Hexagonal Mg2TmMn9 from first principles

The starting structure is that of Mg2SmCu9 (P63/mmc), with Sm replaced by Tm, and Cu replaced by Mn.

VASP relaxed the atoms and the lattice in PBE, with PBE PAW potentials (Mg, Mn_pv, Tm_3), a 520 eV cutoff, Gaussian smearing of 0.1 eV and 6×6×2 k-points along the computed cell's own vectors. The spins are collinear and spin–orbit coupling is left out, so no moment has an orbital part. An atom's moment is the part within a sphere round it, so the atoms' moments needn't add up to the cell's. In a test, such moments on V to Ni lay typically 0.2 to 0.4 μB from measured ordered moments.

Computing times, on virtual CPUs of a shared server
Method | k-points | Work | Runs | Total CPU time
PBE (VASP) | 6×6×2 | 1 cell of 24 atoms, relaxed | 4 | 43 h
A total includes any relaxation, mostly from another method's geometry, and further runs for band edges, spin states, other properties or references, whose cells and meshes can differ.

The 4f electrons of Tm are frozen in the core, as in Tm³⁺, so no computed moment includes theirs. By Hund's rules the free ion has 7 μB, from spin and orbit together, and a crystal's field can lower that. The PBE formation energy is against the pure elements, each relaxed by the same method, and has no fitted corrections. In a test on known compounds, such values lay typically 0.05 eV per atom from measured enthalpies, and over 0.18 in one case of ten.

Net spin moment of the 24-atom cell, without the 4f electrons of Tm: PBE gives 11.09 μB
Formation energy: PBE gives 0.132 eV/atom
Volume: PBE gives 14.29 Å³ per atom

In PBE the state given has antiparallel spins that don't cancel, and no gap or one of under 0.1 eV. Its spins started with sizes of 4 μB on Mn. The crystal was relaxed from a start with parallel spins. No other order was tried, so the true one is left open. The relaxation kept the symmetry of the atoms and their starting spins. Any distortions of under 0.02 Å were then averaged out.

As the formation energy is positive, the crystal is unstable against its elements in this method.

The crystal is hexagonal (P63/mmc). Its 24-atom cell in fractional coordinates:
a, b, c = 5.055, 5.055, 15.493 Å; α, β, γ = 90°, 90°, 120°
Mg 0.3333 0.6667 0.9638
Mg 0.6667 0.3333 0.4638
Mg 0.3333 0.6667 0.5362
Mg 0.6667 0.3333 0.0362
Mn 0.6667 0.3333 0.75
Mn 0.3333 0.6667 0.25
Mn 0.8312 0.6624 0.877
Mn 0.3376 0.1688 0.877
Mn 0 0 0.25
Mn 0 0 0.75
Mn 0 0 0.5
Mn 0 0 0
Mn 0.3376 0.1688 0.623
Mn 0.1688 0.3376 0.123
Mn 0.1688 0.8312 0.123
Mn 0.8312 0.1688 0.623
Mn 0.8312 0.6624 0.623
Mn 0.6624 0.8312 0.377
Mn 0.1688 0.3376 0.377
Mn 0.6624 0.8312 0.123
Mn 0.1688 0.8312 0.377
Mn 0.8312 0.1688 0.877
Tm 0.3333 0.6667 0.75
Tm 0.6667 0.3333 0.25

Spin moments in μB, without the 4f electrons of Tm, in the same order of atoms:
PBE: −0.02 −0.02 −0.02 −0.02 −2.09 −2.09 1.95 1.95 −2.34 −2.34 −1.78 −1.78 1.95 1.95 1.95 1.95 1.95 1.95 1.95 1.95 1.95 1.95 −0.16 −0.16